Trigonal NbW3S3Se5 from first principles

The starting structure is that of WSe2 (P6_3/mmc), with 1/4 of the W replaced by Nb and 3/8 of the Se replaced by S in one ordered arrangement.

Method
We optimised the atoms and lattice with plane-wave r2SCAN+D3(BJ) in VASP, keeping the symmetry.

Computing times, on virtual CPUs of a shared Intel Xeon server
Method | k-points | One run
r2SCAN+D3(BJ) (VASP) | 11×11×1 | not given
r2SCAN+D3(BJ) (GPAW) | 11×11×1 | 2.4 min on 8 CPUs
r2SCAN-L (VASP) | 11×11×1 | not given
r2SCAN+rVV10 (VASP) | 11×11×1 | not given
HSE06+D3(BJ) (VASP) | 10×10×1 | not given
PBEsol+DMFT (w2dynamics) | 12×12×2 | not given
One run is the wall time to compute the 12-atom cell from scratch, at fixed geometry with those k-points, plus any analysis of its bands, orbitals and charges, which differs between methods. HSE06+D3(BJ) (VASP) takes its exact exchange from every second k-point along each axis. DMFT's k-points and times are for primitive cells, which can have fewer atoms, and one run covers its bands and all the iterations of its loop.

The formation energy's elemental references include the S8 molecule. The density of states is a broadened average over interpolated bands, and can be 20% or more from the value at the Fermi level itself.

Structure
The crystal is trigonal (P3m1). Its primitive cell in fractional coordinates:
a, b, c = 3.291, 3.291, 25.365 Å; α, β, γ = 90°, 90°, 120°
S 0.3333 0.6667 0.4343
S 0.6667 0.3333 0.1884
S 0.6667 0.3333 0.0651
Se 0.3333 0.6667 0.3088
Se 0.3333 0.6667 0.9444
Se 0.6667 0.3333 0.6876
Se 0.3333 0.6667 0.8129
Se 0.6667 0.3333 0.5562
Nb 0.3333 0.6667 0.1267
W 0.6667 0.3333 0.3751
W 0.6667 0.3333 0.8786
W 0.3333 0.6667 0.6219

Properties
Property | r2SCAN+D3(BJ)
Formation energy (eV/atom) | −0.823
Volume per atom (Å³) | 19.83
Density of states within 0.4 eV of E_F (states/eV per atom) | 0.24

It has no band gap in r2SCAN+D3(BJ). It has none in HSE06+D3(BJ) either. The tight-binding model GFN1-xTB disagrees on the volume per atom, giving 17.79 Å³. Dynamical mean-field theory (PBEsol+DMFT in w2dynamics; U = 3 eV and J = 0.48 eV on Nb d; a static U of 3 eV on S p and 3 eV on Se p) describes the paramagnet at 600 K. Such results depend on U and J, and some true Mott insulators stay metals. The paramagnet is a Fermi liquid. It has a mass enhancement of 1.1 and no large unscreened d moment.